Relaxed structures: Ge2BiSbTe5

In Ge2BiSbTe5, every Bi atom was replaced by Sc, Ga or In. Each began in the structure of Ge2BiSbTe5, and the atoms and the lattice relaxed within its symmetry.

Ge2ScSbTe5 (R3m), relaxed in r2SCAN+rVV10 (VASP):
{"group": "R3m", "cell": {"a": 4.151, "c": 53.969}, "sites": [["Ge", "3a", 0, 0, 0.091], ["Ge", "3a", 0, 0, 0.4928], ["Sb", "3a", 0, 0, 0.3077], ["Sc", "3a", 0, 0, 0.9007], ["Te", "3a", 0, 0, 0.0062], ["Te", "3a", 0, 0, 0.2043], ["Te", "3a", 0, 0, 0.3977], ["Te", "3a", 0, 0, 0.6005], ["Te", "3a", 0, 0, 0.7991]]}

Ge2ScSbTe5 (R3m), relaxed in rev-vdW-DF2 (VASP):
{"group": "R3m", "cell": {"a": 4.158, "c": 53.664}, "sites": [["Ge", "3a", 0, 0, 0.5066], ["Ge", "3a", 0, 0, 0.9091], ["Sb", "3a", 0, 0, 0.6919], ["Sc", "3a", 0, 0, 0.0994], ["Te", "3a", 0, 0, 0.2012], ["Te", "3a", 0, 0, 0.3998], ["Te", "3a", 0, 0, 0.6032], ["Te", "3a", 0, 0, 0.7961], ["Te", "3a", 0, 0, 0.9927]]}

Ge2GaSbTe5 (R3m), relaxed in r2SCAN+rVV10 (VASP):
{"group": "R3m", "cell": {"a": 4.154, "c": 51.851}, "sites": [["Ga", "3a", 0, 0, 0.1018], ["Ge", "3a", 0, 0, 0.5034], ["Ge", "3a", 0, 0, 0.9067], ["Sb", "3a", 0, 0, 0.6955], ["Te", "3a", 0, 0, 0.1982], ["Te", "3a", 0, 0, 0.4019], ["Te", "3a", 0, 0, 0.6012], ["Te", "3a", 0, 0, 0.7961], ["Te", "3a", 0, 0, 0.9951]]}

Ge2GaSbTe5 (R3m), relaxed in rev-vdW-DF2 (VASP):
{"group": "R3m", "cell": {"a": 4.187, "c": 51.315}, "sites": [["Ga", "3a", 0, 0, 0.1015], ["Ge", "3a", 0, 0, 0.5033], ["Ge", "3a", 0, 0, 0.9072], ["Sb", "3a", 0, 0, 0.6946], ["Te", "3a", 0, 0, 0.1992], ["Te", "3a", 0, 0, 0.4013], ["Te", "3a", 0, 0, 0.6025], ["Te", "3a", 0, 0, 0.797], ["Te", "3a", 0, 0, 0.9935]]}

Ge2InSbTe5 (R3m), relaxed in r2SCAN+rVV10 (VASP):
{"group": "R3m", "cell": {"a": 4.223, "c": 52.43}, "sites": [["Ge", "3a", 0, 0, 0.5058], ["Ge", "3a", 0, 0, 0.9076], ["In", "3a", 0, 0, 0.1012], ["Sb", "3a", 0, 0, 0.6931], ["Te", "3a", 0, 0, 0.1996], ["Te", "3a", 0, 0, 0.3992], ["Te", "3a", 0, 0, 0.6012], ["Te", "3a", 0, 0, 0.7983], ["Te", "3a", 0, 0, 0.994]]}

Ge2InSbTe5 (R3m), relaxed in rev-vdW-DF2 (VASP):
{"group": "R3m", "cell": {"a": 4.253, "c": 51.942}, "sites": [["Ge", "3a", 0, 0, 0.5056], ["Ge", "3a", 0, 0, 0.9078], ["In", "3a", 0, 0, 0.1011], ["Sb", "3a", 0, 0, 0.6924], ["Te", "3a", 0, 0, 0.2004], ["Te", "3a", 0, 0, 0.3987], ["Te", "3a", 0, 0, 0.6022], ["Te", "3a", 0, 0, 0.7993], ["Te", "3a", 0, 0, 0.9925]]}

Ge2InSbTe5 (R3m), held on the lattice of Ge2BiSbTe5, relaxed in r2SCAN+rVV10 (VASP):
{"group": "R3m", "cell": {"a": 4.239, "c": 53.996}, "sites": [["Ge", "3a", 0, 0, 0.0923], ["Ge", "3a", 0, 0, 0.4942], ["In", "3a", 0, 0, 0.8991], ["Sb", "3a", 0, 0, 0.3058], ["Te", "3a", 0, 0, 0.004], ["Te", "3a", 0, 0, 0.2032], ["Te", "3a", 0, 0, 0.3996], ["Te", "3a", 0, 0, 0.6006], ["Te", "3a", 0, 0, 0.8012]]}

Ge2InSbTe5 (R3m), held on the lattice of Ge2BiSbTe5, relaxed in rev-vdW-DF2 (VASP):
{"group": "R3m", "cell": {"a": 4.262, "c": 53.636}, "sites": [["Ge", "3a", 0, 0, 0.092], ["Ge", "3a", 0, 0, 0.4945], ["In", "3a", 0, 0, 0.8991], ["Sb", "3a", 0, 0, 0.3065], ["Te", "3a", 0, 0, 0.0054], ["Te", "3a", 0, 0, 0.2022], ["Te", "3a", 0, 0, 0.3985], ["Te", "3a", 0, 0, 0.6011], ["Te", "3a", 0, 0, 0.8006]]}
